Relaxed structures: Sn4BiTe5

One point defect at a time was put into Sn4BiTe5: Sn vacancy (site 1 of 2); Te vacancy (site 1 of 3). The perfect cell has 30 atoms. Its lattice was held, and the atoms relaxed.

A neutral Sn vacancy (site 1 of 2) in Sn4BiTe5 (R-3m), 30-atom cell, relaxed in r2SCAN:
29
Lattice="-6.9048 3.9865 0 -6.9048 -3.9865 0 2.3016 1.3288 17.7102" pbc="T T T"
Te -4.605 -2.64 1.744
Te -6.918 1.321 1.742
Te -2.287 1.318 1.744
Sn -6.945 -1.306 3.657
Sn -9.207 2.611 3.657
Sn -4.561 2.682 3.654
Te -9.211 -0.003 5.262
Te -4.604 0.007 5.296
Te -6.899 3.983 5.296
Sn -4.672 -2.619 7.223
Sn -2.302 1.25 7.223
Sn -6.828 1.373 7.223
Te -6.871 -1.35 8.862
Te -2.303 -1.29 8.862
Te -4.633 2.641 8.865
Sn -4.599 -0.004 10.605
Sn -0.002 0.006 10.605
Te -4.637 -2.639 12.392
Te -6.876 1.346 12.389
Te -2.302 1.291 12.392
Sn -6.843 -1.361 14.003
Sn -2.299 -1.259 14.003
Sn -4.671 2.619 14.003
Te -4.609 0.001 15.931
Te -6.907 3.981 15.931
Te -9.205 0.001 15.974
Bi -11.482 1.313 17.687
Bi -6.932 1.313 17.696
Bi -2.302 1.359 17.687

A neutral Sn vacancy (site 1 of 2) in Sn4BiTe5 (R-3m), 30-atom cell, relaxed in PBEsol (doubtful: it relaxed to a cell whose proportions differ from the given one's by over 8%):
29
Lattice="-6.8355 3.9465 0 -6.8357 -3.9469 0 2.2785 1.3157 17.4127" pbc="T T T"
Te -4.565 -2.61 1.737
Te -6.842 1.311 1.735
Te -2.264 1.298 1.737
Sn -6.867 -1.298 3.594
Sn -9.114 2.595 3.594
Sn -4.522 2.651 3.586
Te -9.119 -0.003 5.217
Te -4.558 0.007 5.22
Te -6.829 3.942 5.22
Sn -4.61 -2.599 7.089
Sn -6.778 1.349 7.09
Sn -2.278 1.254 7.089
Te -6.818 -1.327 8.725
Te -2.28 -1.295 8.724
Te -4.571 2.623 8.727
Sn -4.556 -0.001 10.419
Sn -0.001 0.002 10.419
Te -4.576 -2.62 12.168
Te -6.82 1.325 12.166
Te -2.278 1.293 12.168
Sn -6.789 -1.343 13.77
Sn -2.279 -1.261 13.77
Sn -4.608 2.602 13.769
Te -9.109 0.003 15.668
Te -4.564 0.003 15.654
Te -6.836 3.939 15.654
Bi -11.372 1.304 17.386
Bi -6.857 1.303 17.398
Bi -2.278 1.339 17.386

A neutral Te vacancy (site 1 of 3) in Sn4BiTe5 (R-3m), 30-atom cell, relaxed in r2SCAN:
{"group": "P-1", "cell": {"a": 7.973, "b": 7.973, "c": 17.908, "alpha": 85.74, "beta": 81.47, "gamma": 60.0}, "sites": [["Bi", "1a", 0, 0, 0], ["Bi", "2i", 0.3356, 0.3288, 0], ["Sn", "2i", 0.0764, 0.6695, 0.7856], ["Sn", "2i", 0.154, 0.3323, 0.586], ["Sn", "2i", 0.2541, 0.6696, 0.2144], ["Sn", "2i", 0.3631, 0.0001, 0.4522], ["Sn", "2i", 0.3934, 0, 0.7866], ["Sn", "2i", 0.4865, 0.6676, 0.586], ["Te", "2i", 0.0328, 0.3323, 0.9], ["Te", "2i", 0.0994, 0.9999, 0.6978], ["Te", "2i", 0.1681, 0.6639, 0.5], ["Te", "2i", 0.2343, 0.3366, 0.3033], ["Te", "2i", 0.3011, 0, 0.0988], ["Te", "2i", 0.3651, 0.6677, 0.9], ["Te", "2i", 0.4291, 0.3366, 0.6966]]}

A neutral Te vacancy (site 1 of 3) in Sn4BiTe5 (R-3m), 30-atom cell, relaxed in PBEsol (doubtful: it relaxed to a cell whose proportions differ from the given one's by over 8%):
{"group": "P-1", "cell": {"a": 7.893, "b": 7.893, "c": 17.61, "alpha": 94.28, "beta": 94.28, "gamma": 120.0}, "sites": [["Bi", "1d", 0.5, 0, 0], ["Bi", "2i", 0.1649, 0.3351, 0], ["Sn", "2i", 0.0107, 0.8459, 0.5851], ["Sn", "2i", 0.1041, 0.604, 0.7858], ["Sn", "2i", 0.1429, 0.6427, 0.4492], ["Sn", "2i", 0.2478, 0.0772, 0.2141], ["Sn", "2i", 0.346, 0.5109, 0.5851], ["Sn", "2i", 0.4226, 0.2521, 0.7859], ["Te", "2i", 0.0646, 0.2286, 0.694], ["Te", "2i", 0.1328, 0.9653, 0.8982], ["Te", "2i", 0.2004, 0.7004, 0.1013], ["Te", "2i", 0.2713, 0.4353, 0.3059], ["Te", "2i", 0.3398, 0.1602, 0.5], ["Te", "2i", 0.3977, 0.8977, 0.6945], ["Te", "2i", 0.4653, 0.6328, 0.8982]]}
